Relaxed structures: Ge2SiC

In Ge2SiC, every Ge atom was replaced by Sn or Pb. Each began in the structure of Ge2SiC, and the atoms and the lattice relaxed within its symmetry.

Ge2SiC (R3m), unstable to distortion according to a learned potential, relaxed in r2SCAN+rVV10 (VASP):
{"group": "R3m", "cell": {"a": 3.148, "c": 27.493}, "sites": [["C", "3a", 0, 0, 0.0838], ["Ge", "3a", 0, 0, 0.7508], ["Ge", "3a", 0, 0, 0.9522], ["Si", "3a", 0, 0, 0.2132]]}

Ge2SiC (R3m), unstable to distortion according to a learned potential, relaxed in rev-vdW-DF2 (VASP):
{"group": "R3m", "cell": {"a": 3.171, "c": 27.024}, "sites": [["C", "3a", 0, 0, 0.9158], ["Ge", "3a", 0, 0, 0.0471], ["Ge", "3a", 0, 0, 0.2485], ["Si", "3a", 0, 0, 0.7886]]}

Ge2SiC (R3m), unstable to distortion according to a learned potential, relaxed in LDA (CP2K):
{"group": "R3m", "cell": {"a": 3.107, "c": 26.122}, "sites": [["C", "3a", 0, 0, 0.0844], ["Ge", "3a", 0, 0, 0.7511], ["Ge", "3a", 0, 0, 0.954], ["Si", "3a", 0, 0, 0.2105]]}

Sn2SiC (R3m), unstable to distortion according to a learned potential, relaxed in r2SCAN+rVV10 (VASP):
{"group": "R3m", "cell": {"a": 3.628, "c": 20.928}, "sites": [["C", "3a", 0, 0, 0.886], ["Si", "3a", 0, 0, 0.7992], ["Sn", "3a", 0, 0, 0.0536], ["Sn", "3a", 0, 0, 0.2612]]}

Sn2SiC (R3m), unstable to distortion according to a learned potential, relaxed in rev-vdW-DF2 (VASP):
{"group": "R3m", "cell": {"a": 3.621, "c": 21.49}, "sites": [["C", "3a", 0, 0, 0.1142], ["Si", "3a", 0, 0, 0.1988], ["Sn", "3a", 0, 0, 0.7392], ["Sn", "3a", 0, 0, 0.9478]]}

Sn2SiC (R3m), unstable to distortion according to a learned potential, relaxed in LDA (CP2K):
{"group": "R3m", "cell": {"a": 3.563, "c": 20.783}, "sites": [["C", "3a", 0, 0, 0.8865], ["Si", "3a", 0, 0, 0.7996], ["Sn", "3a", 0, 0, 0.0529], ["Sn", "3a", 0, 0, 0.261]]}
